Mo3NbS4Se4 (P3m1)

This crystal was built from Mo3ReS4Se4 (P3m1; itself made from MoS2 by substitution) by replacing Re by Nb.

The geometry is from PBE+D3(BJ) (GPAW, 500 eV cutoff) under symmetry constraints.

Computing times, on virtual CPUs of a shared server
Method | k-points | One run
PBE+D3(BJ) (GPAW) | 12×12×2 | 2.2 min on 8 CPUs
r2SCAN+rVV10 (VASP) | 12×12×2 | not given
One run is the wall time to compute the 12-atom cell from scratch, at fixed geometry with those k-points, plus any analysis of its bands, orbitals and charges, which differs between methods.

The density of states is a broadened average over interpolated bands, and can be 20% or more from the value at the Fermi level itself. The formation energy's elemental references include the S8 molecule.

Formation energy (eV/atom): PBE+D3(BJ) gives −0.877
Volume per atom (Å³): PBE+D3(BJ) gives 18.78
Density of states within 0.4 eV of E_F (states/eV per atom): PBE+D3(BJ) gives 0.20

It has no band gap in PBE+D3(BJ), and the states at the Fermi level are mainly Nb d.

{"space_group": "P3m1 (No. 156)", "abc_angstrom": [3.247, 3.247, 24.694], "angles": [90, 90, 120], "sites": [["S", "1b", 0.3333, 0.6667, 0.441], ["S", "1a", 0, 0, 0.0582], ["S", "1b", 0.3333, 0.6667, 0.8088], ["S", "1a", 0, 0, 0.694], ["Se", "1b", 0.3333, 0.6667, 0.3108], ["Se", "1a", 0, 0, 0.1885], ["Se", "1b", 0.3333, 0.6667, 0.939], ["Se", "1a", 0, 0, 0.5594], ["Mo", "1b", 0.3333, 0.6667, 0.1198], ["Mo", "1a", 0, 0, 0.3794], ["Mo", "1a", 0, 0, 0.8702], ["Nb", "1b", 0.3333, 0.6667, 0.6309]]}